Computed properties of CrCu3As2 (P-4m2)

This crystal was modelled from Cr2As (P4/nmm) by replacing 75% of the Cr by Cu in an ordered pattern.

The geometry is from r2SCAN (our DFT code, 500 eV cutoff) under symmetry constraints. Values from the hybrid HSE06 (our DFT code), PBEsol (our DFT code) and the machine-learned potential PET-OMat-S follow a separate relaxation.

Computing times, on virtual CPUs of a shared AMD EPYC server
Method | k-points | One run
r2SCAN (our DFT code) | 9×9×6 | 1.8 min on 1 CPU
PBEsol (our DFT code) | 9×9×6 | 66 s on 1 CPU
r2SCAN+SOC (VASP) | 9×9×6 | not given
MS-B86bl (VASP) | 9×9×6 | not given
r2SCAN+rVV10 (our DFT code) | 9×9×6 | 94 s on 2 CPUs
HSE06 (our DFT code) | 7×7×5 | 83 s on 6 CPUs
PET-OMat-S | n/a | under 1 s on 1 CPU
PBEsol+DMFT (w2dynamics) | 12×12×8 | not given
One run is the wall time to compute the 6-atom cell from scratch, at fixed geometry with those k-points, plus any analysis of its bands, orbitals and charges, which differs between methods. DMFT's k-points and times are for primitive cells, which can have fewer atoms, and one run covers its bands and all the iterations of its loop.

r2SCAN tends to overstate a metal's moments. HSE06 tends to make a metal's bands too wide and its moments too large, so a GGA is often nearer to measurement. The density of states is a broadened average over interpolated bands, and can be 20% or more from the value at the Fermi level itself. The spins were started parallel, and another order may lie lower.

Property | r2SCAN | HSE06 | PBEsol | PET-OMat-S
Formation energy (eV/atom) | −0.020 | −0.057 | 0.013 | 0.013
Spin moment per atom (μB) | 0.41 | 0.52 | 0.28 | n/a
Volume per atom (Å³) | 14.44 | 15.03 | 13.73 | 14.50
Bulk modulus (GPa) | n/a | 93 | 124 | 105
Density of states at E_F (states/eV per atom) | 0.45 | 0.33 | 0.52 | n/a
Shear modulus (GPa) | n/a | n/a | 31 | 36
Highest phonon at Γ (cm⁻¹) | 277 | 265 | 280 | 264

It has no band gap in r2SCAN. It has none in HSE06 either. LDA in the program VASP disagrees on the spin moment per atom, giving 0.09 μB. Dynamical mean-field theory (PBEsol+DMFT in w2dynamics; U = 4.5 eV and J = 0.7 eV on Cr d; a static U of 2 eV on As p) describes the paramagnet at 600 K. Such results depend on U and J, and some true Mott insulators stay metals. The paramagnet is a bad metal, in which d electrons of Cr scatter too strongly to form quasiparticles, so it has no mass enhancement. It has unscreened d moments of up to 2.4 μB.

At 0 K, r2SCAN finds no imaginary vibration at the zone centre.

{"space_group": "P-4m2 (No. 115)", "abc_angstrom": [3.826, 3.826, 5.918], "angles": [90, 90, 90], "sites": [["Cu", "1a", 0, 0, 0], ["Cr", "1b", 0.5, 0.5, 0], ["Cu", "2g", 0, 0.5, 0.3169], ["As", "2g", 0.5, 0, 0.2732]]}